Relaxed structures: KGa

One point defect at a time was put into KGa: Ga vacancy; H interstitial; He interstitial. The perfect cell has 32 atoms. Its lattice was held, and the atoms relaxed.

KGa (Pnma), relaxed in r2SCAN:
{"group": "Pnma", "cell": {"a": 10.03, "b": 4.466, "c": 6.41}, "sites": [["Ga", "4c", 0.0195, 0.75, 0.5611], ["K", "4c", 0.1747, 0.75, 0.065]]}

KGa (Pnma), relaxed in r2SCAN+D3(BJ):
{"group": "Pnma", "cell": {"a": 9.918, "b": 4.443, "c": 6.347}, "sites": [["Ga", "4c", 0.02, 0.75, 0.562], ["K", "4c", 0.1742, 0.75, 0.0642]]}

A neutral Ga vacancy in KGa (Pnma), 32-atom cell, relaxed in r2SCAN:
31
Lattice="0 8.9321 6.4098 0 -8.9321 6.4098 10.0301 0 6.4098" pbc="T T T"
Ga 0.093 -2.766 3.33
K 3.338 -1.122 3.531
Ga 5.249 -3.346 6.042
Ga 5.233 1.117 6.026
K 8.322 -1.107 6.192
K 1.736 -3.327 6.647
K 1.674 1.117 6.58
K 1.736 5.56 6.647
Ga 4.779 -1.113 6.763
Ga 4.779 3.346 6.763
K 6.715 -3.356 9.264
K 6.665 1.117 9.262
K 6.715 5.589 9.264
Ga 9.99 -0.183 9.553
Ga 9.99 2.416 9.553
Ga 0.093 -3.933 9.74
Ga 0.172 1.117 9.825
K 3.338 -5.577 9.941
K 3.251 -1.114 9.937
K 3.251 3.347 9.937
Ga 5.249 -3.354 12.452
K 8.243 -1.136 12.518
Ga 5.267 1.117 12.468
K 8.243 3.369 12.518
K 8.322 -5.593 12.602
Ga 4.754 -1.119 13.15
K 1.786 1.117 13.11
Ga 4.754 3.352 13.15
K 6.788 1.117 15.677
Ga 9.866 -1.392 15.81
Ga 9.866 3.625 15.81

A neutral Ga vacancy in KGa (Pnma), 32-atom cell, relaxed in PBEsol:
31
Lattice="0 8.9268 6.3679 0 -8.9268 6.3679 9.8953 0 6.3679" pbc="T T T"
Ga 0.1 -2.766 3.324
K 3.297 -1.119 3.529
Ga 5.188 -3.343 5.984
Ga 5.173 1.116 5.97
K 8.206 -1.104 6.129
K 1.717 -3.324 6.625
K 1.655 1.116 6.558
K 1.717 5.556 6.625
Ga 4.704 -1.113 6.736
Ga 4.704 3.344 6.736
K 6.625 -3.351 9.182
K 6.571 1.116 9.182
K 6.625 5.582 9.182
Ga 9.853 -0.184 9.484
Ga 9.853 2.416 9.484
Ga 0.1 -3.929 9.692
Ga 0.182 1.116 9.78
K 3.297 -5.576 9.896
K 3.206 -1.115 9.893
K 3.206 3.347 9.893
Ga 5.188 -3.352 12.352
K 8.127 -1.137 12.417
Ga 5.207 1.116 12.37
K 8.127 3.369 12.417
K 8.206 -5.591 12.497
K 1.769 1.116 13.042
Ga 4.68 -1.119 13.082
Ga 4.68 3.351 13.082
K 6.698 1.116 15.555
Ga 9.722 -1.39 15.688
Ga 9.722 3.621 15.688

A neutral H interstitial in KGa (Pnma), 32-atom cell, relaxed in r2SCAN:
33
Lattice="0 8.9321 6.4098 0 -8.9321 6.4098 10.0301 0 6.4098" pbc="T T T"
Ga 0.205 1.117 3.649
Ga 0.206 -3.349 3.661
K 3.276 -1.149 3.713
Ga 5.231 1.117 6.017
Ga 5.235 -3.371 6.091
Ga 4.875 -1.106 6.849
Ga 4.875 3.339 6.849
K 1.774 -7.816 6.882
K 1.785 -3.37 6.901
K 1.795 1.117 6.903
K 1.785 5.603 6.901
K 6.755 1.117 9.225
K 6.775 -3.34 9.275
Ga 9.855 -1.117 9.271
Ga 9.855 3.35 9.271
K 6.775 5.573 9.275
K 3.276 -5.55 10.123
Ga 0.206 -3.35 10.071
K 3.307 -1.1 10.095
Ga 0.152 1.117 10.055
K 3.307 3.333 10.095
H 4.564 1.117 10.796
Ga 5.219 1.117 12.34
K 8.29 -5.602 12.431
K 8.29 7.835 12.431
Ga 5.235 -3.328 12.501
K 8.317 -1.138 12.455
K 8.317 3.371 12.455
Ga 4.878 -1.125 13.314
Ga 4.878 3.358 13.314
K 6.702 1.117 15.52
Ga 9.861 -1.123 15.677
Ga 9.861 3.356 15.677

A neutral H interstitial in KGa (Pnma), 32-atom cell, relaxed in PBEsol:
33
Lattice="0 8.9268 6.3679 0 -8.9268 6.3679 9.8953 0 6.3679" pbc="T T T"
Ga 0.206 1.116 3.649
Ga 0.213 -3.348 3.659
K 3.233 -1.141 3.705
Ga 5.164 -3.372 6.029
Ga 5.161 1.116 5.966
Ga 4.805 -1.109 6.824
Ga 4.805 3.341 6.824
K 1.746 -7.811 6.86
K 1.762 -3.366 6.877
K 1.771 1.116 6.881
K 1.762 5.598 6.877
K 6.669 1.116 9.143
K 6.688 -3.347 9.189
Ga 9.715 -1.117 9.193
Ga 9.715 3.349 9.193
K 6.688 5.579 9.189
Ga 0.213 -3.347 10.027
K 3.261 -1.104 10.05
Ga 0.156 1.116 10.01
K 3.261 3.336 10.05
K 3.233 -5.554 10.072
H 4.503 1.116 10.69
K 8.179 -5.593 12.331
Ga 5.145 1.116 12.251
K 8.179 7.825 12.331
Ga 5.164 -3.323 12.397
K 8.204 -1.134 12.354
K 8.204 3.366 12.354
Ga 4.812 -1.117 13.249
Ga 4.812 3.349 13.249
K 6.619 1.116 15.409
Ga 9.72 -1.123 15.556
Ga 9.72 3.355 15.556

A neutral He interstitial in KGa (Pnma), 32-atom cell, relaxed in r2SCAN:
33
Lattice="0 8.9321 6.4098 0 -8.9321 6.4098 10.0301 0 6.4098" pbc="T T T"
Ga 0.195 -3.352 3.58
K 3.256 -1.281 3.633
Ga 0.19 1.117 3.582
Ga 5.224 -3.351 6.002
Ga 5.229 1.117 6.029
K 1.772 -7.816 6.819
K 1.75 -3.363 6.81
Ga 4.826 -1.121 6.785
K 1.761 1.117 6.792
Ga 4.826 3.354 6.785
K 1.75 5.596 6.81
He 3.721 -7.816 9.216
K 6.784 -3.333 9.175
Ga 9.853 -1.116 9.199
K 6.79 1.117 9.171
Ga 9.853 3.349 9.199
K 6.784 5.566 9.175
K 3.256 -5.418 10.043
Ga 0.195 -3.347 9.989
K 3.271 -1.077 10.003
Ga 0.196 1.117 9.987
K 3.271 3.31 10.003
K 8.284 -5.587 12.381
Ga 5.224 -3.348 12.412
K 8.29 -1.114 12.378
Ga 5.246 1.117 12.353
K 8.29 3.347 12.378
K 8.284 7.82 12.381
Ga 4.838 -1.107 13.169
Ga 4.838 3.34 13.169
Ga 9.84 -1.116 15.609
K 6.763 1.117 15.582
Ga 9.84 3.349 15.609

A neutral He interstitial in KGa (Pnma), 32-atom cell, relaxed in PBEsol:
33
Lattice="0 8.9268 6.3679 0 -8.9268 6.3679 9.8953 0 6.3679" pbc="T T T"
Ga 0.194 -3.35 3.578
K 3.208 -1.286 3.634
Ga 0.19 1.116 3.582
Ga 5.157 -3.351 5.944
Ga 5.164 1.116 5.969
K 1.739 -7.811 6.788
K 1.724 -3.362 6.787
Ga 4.758 -1.121 6.761
K 1.737 1.116 6.769
Ga 4.758 3.353 6.761
K 1.724 5.594 6.787
K 6.693 -3.333 9.093
Ga 9.717 -1.115 9.115
K 6.699 1.116 9.091
Ga 9.717 3.347 9.115
K 6.693 5.565 9.093
He 3.694 -7.811 9.164
Ga 0.194 -3.345 9.946
Ga 0.198 1.116 9.944
K 3.208 -5.409 10.002
K 3.228 -1.078 9.959
K 3.228 3.31 9.959
K 8.172 -5.582 12.277
Ga 5.157 -3.344 12.312
K 8.178 -1.114 12.274
Ga 5.176 1.116 12.25
K 8.178 3.346 12.274
K 8.172 7.814 12.277
Ga 4.767 -1.105 13.109
Ga 4.767 3.337 13.109
Ga 9.707 -1.115 15.482
K 6.684 1.116 15.455
Ga 9.707 3.346 15.482

A neutral He interstitial in KGa (Pnma), 32-atom cell, relaxed in r2SCAN+D3(BJ):
33
Lattice="0 8.8864 6.3466 0 -8.8864 6.3466 9.9177 0 6.3466" pbc="T T T"
Ga 0.195 -3.335 3.55
K 3.226 -1.279 3.587
Ga 0.194 1.111 3.552
Ga 5.173 -3.334 5.94
Ga 5.179 1.111 5.965
K 1.747 -7.776 6.745
K 1.725 -3.344 6.735
Ga 4.764 -1.115 6.72
K 1.737 1.111 6.719
Ga 4.764 3.337 6.72
K 1.725 5.566 6.735
He 3.677 -7.776 9.13
K 6.704 -3.316 9.092
Ga 9.74 -1.111 9.103
K 6.712 1.111 9.085
Ga 9.74 3.332 9.103
K 6.704 5.538 9.092
K 3.226 -5.386 9.934
Ga 0.195 -3.33 9.896
K 3.237 -1.072 9.898
Ga 0.197 1.111 9.894
K 3.237 3.294 9.898
Ga 5.194 1.111 12.231
K 8.198 -5.558 12.265
Ga 5.173 -3.331 12.287
K 8.203 -1.108 12.263
K 8.203 3.329 12.263
K 8.198 7.78 12.265
Ga 4.776 -1.102 13.042
Ga 4.776 3.323 13.042
K 6.681 1.111 15.436
Ga 9.726 -1.11 15.45
Ga 9.726 3.331 15.45
